MnNi6Ga (P4/mmm)

The starting structure is a calculated one from the Alexandria database (agm005764448).

We optimised the atoms and lattice with plane-wave PBEsol in VASP, keeping the symmetry. We then ran r2SCAN+SOC (VASP) on the result. For comparison we relaxed it with the machine-learned potential SevenNet-0.

Computing times, on virtual CPUs of a shared Intel Xeon server
Method | k-points | One run
PBEsol (VASP) | 10×10×5 | not given
rMS-RPBEl (VASP) | 10×10×5 | not given
r2SCAN+SOC (VASP) | 10×10×5 | not given
LAK (VASP) | 10×10×5 | not given
SevenNet-0 | n/a | under 1 s on 1 CPU
PBEsol+DMFT (w2dynamics) | 14×14×8 | 15 min on 16 CPUs
One run is the wall time to compute the 8-atom cell from scratch, at fixed geometry with those k-points, plus any analysis of its bands, orbitals and charges, which differs between methods. DMFT's k-points and times are for primitive cells, which can have fewer atoms, and one run covers its bands and all the iterations of its loop.

The formation energy's elemental references include antiferromagnetic fcc Mn. The anisotropy is the energy with the spins across an axis, as a mean over such directions, less that with them along it. Here that axis is the crystal's main axis of symmetry. It is the spin-orbit part alone, with no dipolar or shape energy, for a perfectly ordered crystal at 0 K, from the magnetic force theorem on a finer k-mesh than the one listed (in the first method, 18×18×9). In tests on 17 metals, PBEsol gave the measured sign for 16, but came within a factor of two for only 10. Bulk MnNi6Ga was computed with parallel spins. At its relaxed geometry under PBEsol, one antiparallel start ends about 20 meV per magnetic atom higher, and no other order was tried.

The crystal is tetragonal (P4/mmm). Its primitive cell in extended XYZ format, in Å:
8
Lattice="0 2.4935 -2.4935 0 2.4935 2.4935 6.987 0 0" pbc="T T T"
Mn 0 0 0
Ni 0 2.493 0
Ni 3.494 2.493 0
Ni 1.733 1.247 1.247
Ni 5.254 1.247 1.247
Ni 1.733 1.247 -1.247
Ni 5.254 1.247 -1.247
Ga 3.494 0 0

Property | PBEsol | r2SCAN+SOC | SevenNet-0
Formation energy (eV/atom) | −0.212 | n/a | −0.164
Spin moment per atom (μB) | 0.63 | 0.78 | n/a
Volume per atom (Å³) | 10.86 | n/a | 11.26
Magnetocrystalline anisotropy (positive for an easy axis), in meV/atom | −0.012 | n/a | n/a

It has no band gap in PBEsol, and the states at the Fermi level are mainly Ni d. Dynamical mean-field theory (PBEsol+DMFT in w2dynamics; U = 6 eV and J = 0.76 eV on Mn d; U = 8.5 eV and J = 0.93 eV on Ni d) describes the paramagnet at 600 K. Such results depend on U and J. The paramagnet is a metal whose carriers scatter off the localised d electrons of Mn, so no mass enhancement is given. It has unscreened d moments of up to 3.3 μB.

At 0 K, PBEsol finds no imaginary vibration at the zone centre.